SrPtSb2 (Cmcm)

This crystal was built from BaPtAs2 (Cmcm) by replacing Ba by Sr, then replacing As by Sb.

How was it computed?
r2SCAN: meta-GGA DFT (VASP), gave the structure
PBEsol: plane-wave DFT (VASP), relaxed for itself
PET-OMat-S: machine-learned potential, relaxed for itself

Computing times, on virtual CPUs of a shared AMD EPYC server
Method | k-points | One run
r2SCAN (VASP) | 9×9×8 | not given
r2SCAN (GPAW) | 9×9×8 | 33 min on 8 CPUs
PBEsol (VASP) | 9×9×8 | not given
PET-OMat-S | n/a | under 1 s on 1 CPU
One run is the wall time to compute the 8-atom cell from scratch, at fixed geometry with those k-points, plus any analysis of its bands, orbitals and charges, which differs between methods.

A machine-learned potential finds that this structure, once disturbed, distorts and gains at least 5 meV per atom. The density of states is a broadened average over interpolated bands, and can be 20% or more from the value at the Fermi level itself.

Where are the atoms?
The crystal is orthorhombic (Cmcm). Its primitive cell in extended XYZ format, in Å:
8
Lattice="2.361 -9.0788 0 2.361 9.0788 0 0 0 5.0392" pbc="T T T"
Sb 2.361 -0.734 1.26
Sb 2.361 0.734 3.779
Sb 2.361 4.451 1.26
Sb 2.361 -4.451 3.779
Sr 2.361 -7.152 1.26
Sr 2.361 7.152 3.779
Pt 2.361 -3.38 1.26
Pt 2.361 3.38 3.779

What does the calculation predict?
Property | Method and value
Formation energy (eV/atom) | r2SCAN gives −0.847, PBEsol gives −0.756, PET-OMat-S gives −0.742
Volume per atom (Å³) | r2SCAN gives 27.00, PBEsol gives 26.30, PET-OMat-S gives 27.69
Density of states within 0.4 eV of E_F (states/eV per atom) | r2SCAN gives 0.35, PBEsol gives 0.37

It has no band gap in r2SCAN, and the states at the Fermi level are mainly Sb p and Pt d.

What is known of its stability?
At 0 K, PET-OMat-S finds it unstable, with imaginary vibration at the zone centre (down to 25i cm⁻¹).